Relaxed structures: InAl2P3

One point defect at a time was put into InAl2P3: Al-on-P antisite (next to 1 Al and 3 In); P vacancy (next to 3 Al and 1 In); In-on-P antisite (next to 3 Al and 1 In). The perfect cell has 24 atoms. Its lattice was held, and the atoms relaxed.

A neutral Al-on-P antisite (next to 1 Al and 3 In) in InAl2P3 (P3m1), 24-atom cell, relaxed in PBE (VASP):
{"group": "P3m1", "cell": {"a": 7.99, "c": 9.807}, "sites": [["Al", "1b", "1/3", "2/3", 0.6317], ["Al", "1b", "1/3", "2/3", 0.8811], ["Al", "1c", "2/3", "1/3", 0.3485], ["Al", "3d", 0.1634, 0.3268, 0.3378], ["Al", "3d", 0.3339, 0.167, 0.66], ["In", "1a", 0, 0, 0.9947], ["In", "3d", 0.0005, 0.5002, 0.015], ["P", "1a", 0, 0, 0.2543], ["P", "1c", "2/3", "1/3", 0.589], ["P", "3d", 0.1629, 0.3258, 0.5782], ["P", "3d", 0.3378, 0.1689, 0.9024], ["P", "3d", 0.5014, 0.0028, 0.2736]]}

A neutral P vacancy (next to 3 Al and 1 In) in InAl2P3 (P3m1), 24-atom cell, spin-polarized, relaxed in PBE (VASP):
{"group": "P3m1", "cell": {"a": 7.99, "c": 9.807}, "sites": [["Al", "1b", "1/3", "2/3", 0.6527], ["Al", "1c", "2/3", "1/3", 0.3458], ["Al", "3d", 0.1757, 0.3514, 0.3318], ["Al", "3d", 0.3279, 0.164, 0.6652], ["In", "1a", 0, 0, 0.0803], ["In", "3d", 0.5041, 0.0081, 0.987], ["P", "1b", "1/3", "2/3", 0.8949], ["P", "1c", "2/3", "1/3", 0.5923], ["P", "3d", 0.1648, 0.3296, 0.5757], ["P", "3d", 0.3044, 0.1522, 0.909], ["P", "3d", 0.5027, 0.0055, 0.2546]]}

A neutral In-on-P antisite (next to 3 Al and 1 In) in InAl2P3 (P3m1), 24-atom cell, relaxed in PBE (VASP):
{"group": "P3m1", "cell": {"a": 7.99, "c": 9.807}, "sites": [["Al", "1b", "1/3", "2/3", 0.6733], ["Al", "1c", "2/3", "1/3", 0.3393], ["Al", "3d", 0.1803, 0.3607, 0.3515], ["Al", "3d", 0.3376, 0.1688, 0.6554], ["In", "1a", 0, 0, 0.2569], ["In", "1a", 0, 0, 0.9818], ["In", "3d", 0.5014, 0.0027, 0.0002], ["P", "1b", "1/3", "2/3", 0.9107], ["P", "1c", "2/3", "1/3", 0.5771], ["P", "3d", 0.1696, 0.3392, 0.5911], ["P", "3d", 0.3393, 0.1696, 0.8935], ["P", "3d", 0.5013, 0.0026, 0.262]]}
